Orthorhombic Ag4CuAuIn2 from first principles

This crystal was modelled from Ag4CuNiSn2 (Pmm2; itself made from Ag3Sn by substitution) by replacing Sn by In, then replacing Ni by Au.

The DFT code relaxed the cell in PBE, with the DFT code's soft PAW datasets, plane waves to 420 eV, Gaussian smearing of 0.1 eV. A copy was also relaxed with the machine-learned potential SevenNet-0 and r2SCAN.

Computing times, on virtual CPUs of a shared Intel Xeon (Granite Rapids) server
Method | k-points | One run
PBE | 9×7×8 | 3 min on 2 CPUs
r2SCAN | 9×7×8 | 86 s on 4 CPUs
SevenNet-0 | n/a | under 1 s on 1 CPU
One run is the wall time to compute the 8-atom cell from scratch, at fixed geometry with those k-points, plus any analysis of its bands, orbitals and charges, which differs between methods.

The density of states is a broadened average over interpolated bands, and can be 20% or more from the value at the Fermi level itself. PBE: This metal's shear constants change too much with the k-mesh or smearing to give.

Property | Method and value
Formation energy (eV/atom) | PBE gives −0.041, SevenNet-0 gives −0.044, r2SCAN gives −0.048
Volume per atom (Å³) | PBE gives 18.28, SevenNet-0 gives 18.25, r2SCAN gives 17.67
Bulk modulus (GPa) | PBE gives 89, SevenNet-0 gives 89
Density of states at E_F (states/eV per atom) | PBE gives 0.32, r2SCAN gives 0.30
Highest phonon at Γ (cm⁻¹) | PBE gives 158, SevenNet-0 gives 147

It has no band gap in PBE.

At 0 K, PBE finds no imaginary vibration at the zone centre.

The crystal is orthorhombic (Pmm2). Its primitive cell in POSCAR format:
Ag4CuAuIn2
1.0
4.7436 0 0
0 5.9034 0
0 0 5.2215
Au Cu Ag In
1 1 4 2
Direct
0.5 0 0.6717
0 0.5 0.3269
0 0.2575 0.8438
0.5 0.2556 0.1629
0 0.7425 0.8438
0.5 0.7444 0.1629
0 0 0.3423
0.5 0.5 0.6457